TiFePb2O6 (Fm-3m)

The starting structure is a calculated one from the Alexandria database (agm004933887).

Method
r2SCAN: meta-GGA DFT (VASP), gave the structure
HSEsol: hybrid DFT (VASP), at the r2SCAN geometry
PBEsol: plane-wave DFT (VASP), relaxed for itself

Computing times, on virtual CPUs of a shared Intel Xeon server
Method | k-points | One run
r2SCAN (VASP) | 8×8×8 | not given
r2SCAN (GPAW) | 8×8×8 | 12 min on 8 CPUs
PBEsol (VASP) | 8×8×8 | not given
LAK (VASP) | 8×8×8 | not given
TM (VASP) | 8×8×8 | not given
HSEsol (VASP) | 4×4×4 | not given
RPA@r2SCAN (VASP) | n/a | not given
One run is the wall time to compute the 10-atom cell from scratch, at fixed geometry with those k-points, plus any analysis of its bands, orbitals and charges, which differs between methods. The RPA's time for a cell covers about twenty starts of its program, on the primitive cell and several k-meshes, which count as one run.

A machine-learned potential finds that this structure, once disturbed, distorts and gains at least 54 meV per atom. r2SCAN tends to overstate a metal's moments. HSEsol is HSE06's screened hybrid on PBEsol in place of PBE. The density of states is a broadened average over interpolated bands, and can be 20% or more from the value at the Fermi level itself. Bulk TiFePb2O6 was computed with parallel spins. At its relaxed geometry under PBEsol, one antiparallel start ends about 85 meV per magnetic atom higher, and no other order was tried. That test may not hold for r2SCAN, which finds much larger moments.

Structure
data_TiFePb2O6
_symmetry_space_group_name_H-M 'Fm-3m'
_symmetry_Int_Tables_number 225
_cell_length_a 7.812
_cell_length_b 7.812
_cell_length_c 7.812
_cell_angle_alpha 90
_cell_angle_beta 90
_cell_angle_gamma 90
loop_
_atom_site_label
_atom_site_fract_x
_atom_site_fract_y
_atom_site_fract_z
O1 0 0 0.2483
Ti1 0 0 0.5
Fe1 0 0 0
Pb1 0.25 0.25 0.25

Properties
Method | Formation energy (eV/atom) | Spin moment per atom (μB) | Volume per atom (Å³) | Density of states at E_F (states/eV per atom)
r2SCAN | −1.916 | 0.40 | 11.92 | 0.16
HSEsol | n/a | 0.20 | n/a | n/a
PBEsol | n/a | 0.20 | n/a | 0.33

It has no band gap in r2SCAN, and the states at the Fermi level are mainly O p and Fe d. PBEsol+DMFT in the program w2dynamics has no result, as its self-consistent loop didn't settle.

Stability
At 0 K, the machine-learned potential SevenNet-0 finds it unstable against strain. The RPA's numerical error is about 5 meV per atom in a crystal with a clear gap and 15 in one without (40 in a magnetic metal), or at times three times that, so it doesn't resolve smaller differences. Its formation energies count from magnetic elements whose own energies can be 0.1 to 0.2 eV per atom off. In RPA@r2SCAN (VASP), at the r2SCAN geometry, this crystal's formation energy from the elements is −1.838 eV/atom.